Relaxed structures: CuAl2O4

In CuAl2O4, one Al atom in 8 was replaced by P or Fe. All runs used one cell of 28 atoms, in which the atoms and the lattice relaxed.

P substituting for Al in CuAl2O4 (I41/amd), 1 in 8, spin-polarized, relaxed in PBEsol:
{"group": "P2/m", "cell": {"a": 5.689, "b": 5.716, "c": 8.072, "beta": 91.0}, "sites": [["Al", "1b", 0, 0.5, 0], ["Al", "1c", 0, 0, 0.5], ["Al", "1e", 0.5, 0.5, 0], ["Al", "4o", 0.2541, 0.2528, 0.2489], ["Cu", "2m", 0.2419, 0, 0.877], ["Cu", "2n", 0.2443, 0.5, 0.6295], ["O", "2m", 0.0384, 0, 0.2713], ["O", "2m", 0.4848, 0, 0.2862], ["O", "2n", 0.036, 0.5, 0.2407], ["O", "2n", 0.473, 0.5, 0.2366], ["O", "4o", 0.2508, 0.2774, 0.0167], ["O", "4o", 0.2755, 0.2079, 0.4919], ["P", "1g", 0.5, 0, 0.5]]}

Fe substituting for Al in CuAl2O4 (I41/amd), 1 in 8, spin-polarized, relaxed in PBEsol:
{"group": "P2/m", "cell": {"a": 5.708, "b": 5.716, "c": 8.08, "beta": 90.22}, "sites": [["Al", "1b", 0, 0.5, 0], ["Al", "1c", 0, 0, 0.5], ["Al", "1e", 0.5, 0.5, 0], ["Al", "4o", 0.2512, 0.2517, 0.2491], ["Cu", "2m", 0.2471, 0, 0.8746], ["Cu", "2n", 0.2494, 0.5, 0.6264], ["Fe", "1g", 0.5, 0, 0.5], ["O", "2m", 0.0335, 0, 0.2676], ["O", "2m", 0.4764, 0, 0.2674], ["O", "2n", 0.0305, 0.5, 0.2375], ["O", "2n", 0.4713, 0.5, 0.2365], ["O", "4o", 0.2504, 0.2778, 0.015], ["O", "4o", 0.2541, 0.2209, 0.488]]}
